Relaxed structures: VPd9Zn2

One point defect at a time was put into VPd9Zn2: V vacancy; V-on-Zn antisite. The perfect cell has 48 atoms. Its lattice was held, and the atoms relaxed.

VPd9Zn2 (P4/mmm), relaxed in r2SCAN:
{"group": "P4/mmm", "cell": {"a": 3.858, "c": 11.652}, "sites": [["Pd", "1c", 0.5, 0.5, 0], ["Pd", "2e", 0, 0.5, 0.5], ["Pd", "2h", 0.5, 0.5, 0.3294], ["Pd", "4i", 0, 0.5, 0.1608], ["V", "1a", 0, 0, 0], ["Zn", "2g", 0, 0, 0.3364]]}

VPd9Zn2 (P4/mmm), relaxed in PBEsol:
{"group": "P4/mmm", "cell": {"a": 3.832, "c": 11.563}, "sites": [["Pd", "1c", 0.5, 0.5, 0], ["Pd", "2e", 0, 0.5, 0.5], ["Pd", "2h", 0.5, 0.5, 0.3299], ["Pd", "4i", 0, 0.5, 0.1612], ["V", "1a", 0, 0, 0], ["Zn", "2g", 0, 0, 0.3361]]}

A neutral V vacancy in VPd9Zn2 (P4/mmm), 48-atom cell, relaxed in r2SCAN:
{"group": "I4/mmm", "cell": {"a": 7.716, "c": 23.304}, "sites": [["Pd", "8h", 0.2472, 0.2472, 0], ["Pd", "16m", 0.2476, 0.2476, 0.3351], ["Pd", "16n", 0, 0.249, 0.4204], ["Pd", "16n", 0, 0.2499, 0.2492], ["Pd", "16n", 0, 0.2533, 0.0822], ["V", "2b", 0, 0, 0.5], ["V", "4c", 0, 0.5, 0], ["Zn", "4e", 0, 0, 0.1664], ["Zn", "4e", 0, 0, 0.3315], ["Zn", "8g", 0, 0.5, 0.1671]]}

A neutral V vacancy in VPd9Zn2 (P4/mmm), 48-atom cell, relaxed in PBEsol:
{"group": "I4/mmm", "cell": {"a": 7.663, "c": 23.126}, "sites": [["Pd", "8h", 0.2499, 0.2499, 0], ["Pd", "16m", 0.2499, 0.2499, 0.335], ["Pd", "16n", 0, 0.2496, 0.4194], ["Pd", "16n", 0, 0.2498, 0.2499], ["Pd", "16n", 0, 0.252, 0.0813], ["V", "2b", 0, 0, 0.5], ["V", "4c", 0, 0.5, 0], ["Zn", "4e", 0, 0, 0.1665], ["Zn", "4e", 0, 0, 0.3319], ["Zn", "8g", 0, 0.5, 0.167]]}

A neutral V-on-Zn antisite in VPd9Zn2 (P4/mmm), 48-atom cell, relaxed in r2SCAN:
{"group": "I4mm", "cell": {"a": 7.716, "c": 23.304}, "sites": [["Pd", "8c", 0.2472, 0.2472, 0.1649], ["Pd", "8c", 0.2484, 0.2484, 0.0005], ["Pd", "8c", 0.2491, 0.2491, 0.3347], ["Pd", "8d", 0, 0.2473, 0.2487], ["Pd", "8d", 0, 0.2475, 0.0815], ["Pd", "8d", 0, 0.2494, 0.4201], ["Pd", "8d", 0, 0.2502, 0.9194], ["Pd", "8d", 0, 0.2506, 0.7498], ["Pd", "8d", 0, 0.2508, 0.5803], ["V", "2a", 0, 0, 0.1713], ["V", "2a", 0, 0, 0.5002], ["V", "2a", 0, 0, 0.9996], ["V", "4b", 0, 0.5, 0.498], ["Zn", "2a", 0, 0, 0.3319], ["Zn", "2a", 0, 0, 0.6682], ["Zn", "2a", 0, 0, 0.8317], ["Zn", "4b", 0, 0.5, 0.1681], ["Zn", "4b", 0, 0.5, 0.3326]]}

A neutral V-on-Zn antisite in VPd9Zn2 (P4/mmm), 48-atom cell, relaxed in PBEsol:
{"group": "I4mm", "cell": {"a": 7.663, "c": 23.126}, "sites": [["Pd", "8c", 0.2473, 0.2473, 0.1651], ["Pd", "8c", 0.2489, 0.2489, 0.0004], ["Pd", "8c", 0.2493, 0.2493, 0.3345], ["Pd", "8d", 0, 0.2473, 0.2487], ["Pd", "8d", 0, 0.2474, 0.0816], ["Pd", "8d", 0, 0.2495, 0.4197], ["Pd", "8d", 0, 0.2502, 0.9193], ["Pd", "8d", 0, 0.2505, 0.7498], ["Pd", "8d", 0, 0.2508, 0.5806], ["V", "2a", 0, 0, 0.1711], ["V", "2a", 0, 0, 0.5002], ["V", "2a", 0, 0, 0.9996], ["V", "4b", 0, 0.5, 0.4983], ["Zn", "2a", 0, 0, 0.3322], ["Zn", "2a", 0, 0, 0.6681], ["Zn", "2a", 0, 0, 0.8319], ["Zn", "4b", 0, 0.5, 0.1679], ["Zn", "4b", 0, 0.5, 0.3325]]}
